Relaxed structures: VW

In VW, a fraction x of the W atoms was replaced by Fe. Every composition used one cell of 8 atoms with 4 of these sites, and the atoms and the lattice relaxed.

VW (Pm-3m), relaxed in OFR2 (VASP):
{"group": "Pm-3m", "cell": {"a": 3.055}, "sites": [["V", "1a", 0, 0, 0], ["W", "1b", 0.5, 0.5, 0.5]]}

VW (Pm-3m), relaxed in WC (SIESTA):
{"group": "Pm-3m", "cell": {"a": 3.062}, "sites": [["V", "1a", 0, 0, 0], ["W", "1b", 0.5, 0.5, 0.5]]}

V4FeW3 (Im-3m), relaxed in PBEsol (our DFT code):
{"group": "Im-3m", "cell": {"a": 6.005}, "sites": [["Fe", "2a", 0, 0, 0], ["V", "8c", 0.25, 0.25, 0.25], ["W", "6b", 0, 0, 0.5]]}

V4FeW3 (Im-3m), relaxed in OFR2 (VASP):
{"group": "Im-3m", "cell": {"a": 6.02}, "sites": [["Fe", "2a", 0, 0, 0], ["V", "8c", 0.25, 0.25, 0.25], ["W", "6b", 0, 0, 0.5]]}

V4FeW3 (Im-3m), relaxed in HSE06 (our DFT code):
{"group": "Im-3m", "cell": {"a": 6.026}, "sites": [["Fe", "2a", 0, 0, 0], ["V", "8c", 0.25, 0.25, 0.25], ["W", "6b", 0, 0, 0.5]]}

V4FeW3 (Im-3m), relaxed in HISS (our DFT code):
{"group": "Im-3m", "cell": {"a": 6.024}, "sites": [["Fe", "2a", 0, 0, 0], ["V", "8c", 0.25, 0.25, 0.25], ["W", "6b", 0, 0, 0.5]]}

V2FeW (P4/mmm), relaxed in r2SCAN (our DFT code):
{"group": "P4/mmm", "cell": {"a": 4.193, "c": 2.971}, "sites": [["Fe", "1b", 0, 0, 0.5], ["V", "2f", 0, 0.5, 0], ["W", "1d", 0.5, 0.5, 0.5]]}

V2FeW (P4/mmm), relaxed in PBEsol (our DFT code):
{"group": "P4/mmm", "cell": {"a": 4.169, "c": 2.955}, "sites": [["Fe", "1b", 0, 0, 0.5], ["V", "2f", 0, 0.5, 0], ["W", "1d", 0.5, 0.5, 0.5]]}

V2FeW (P4/mmm), relaxed in LDA (VASP):
{"group": "P4/mmm", "cell": {"a": 4.138, "c": 2.936}, "sites": [["Fe", "1b", 0, 0, 0.5], ["V", "2f", 0, 0.5, 0], ["W", "1d", 0.5, 0.5, 0.5]]}

V2FeW (P4/mmm), relaxed in OFR2 (VASP):
{"group": "P4/mmm", "cell": {"a": 4.179, "c": 2.962}, "sites": [["Fe", "1b", 0, 0, 0.5], ["V", "2f", 0, 0.5, 0], ["W", "1d", 0.5, 0.5, 0.5]]}

V2FeW (P4/mmm), relaxed in HSE06 (our DFT code):
{"group": "P4/mmm", "cell": {"a": 4.186, "c": 2.967}, "sites": [["Fe", "1b", 0, 0, 0.5], ["V", "2f", 0, 0.5, 0], ["W", "1d", 0.5, 0.5, 0.5]]}

V2FeW (P4/mmm), relaxed in HISS (our DFT code):
{"group": "P4/mmm", "cell": {"a": 4.189, "c": 2.962}, "sites": [["Fe", "1b", 0, 0, 0.5], ["V", "2f", 0, 0.5, 0], ["W", "1d", 0.5, 0.5, 0.5]]}

V2FeW (P4/mmm), relaxed in WC (SIESTA):
{"group": "P4/mmm", "cell": {"a": 4.184, "c": 2.966}, "sites": [["Fe", "1b", 0, 0, 0.5], ["V", "2f", 0, 0.5, 0], ["W", "1d", 0.5, 0.5, 0.5]]}

V4Fe3W (Im-3m), spin-polarized, relaxed in PBEsol (our DFT code):
{"group": "Im-3m", "cell": {"a": 5.798}, "sites": [["Fe", "6b", 0, 0, 0.5], ["V", "8c", 0.25, 0.25, 0.25], ["W", "2a", 0, 0, 0]]}

V4Fe3W (Im-3m), spin-polarized, relaxed in OFR2 (VASP):
{"group": "Im-3m", "cell": {"a": 5.832}, "sites": [["Fe", "6b", 0, 0, 0.5], ["V", "8c", 0.25, 0.25, 0.25], ["W", "2a", 0, 0, 0]]}

VFe (Pm-3m), spin-polarized, relaxed in r2SCAN (our DFT code) (doubtful):
{"group": "Pm-3m", "cell": {"a": 2.934}, "sites": [["Fe", "1b", 0.5, 0.5, 0.5], ["V", "1a", 0, 0, 0]]}

VFe (Pm-3m), spin-polarized, relaxed in OFR2 (VASP):
{"group": "Pm-3m", "cell": {"a": 2.854}, "sites": [["Fe", "1b", 0.5, 0.5, 0.5], ["V", "1a", 0, 0, 0]]}
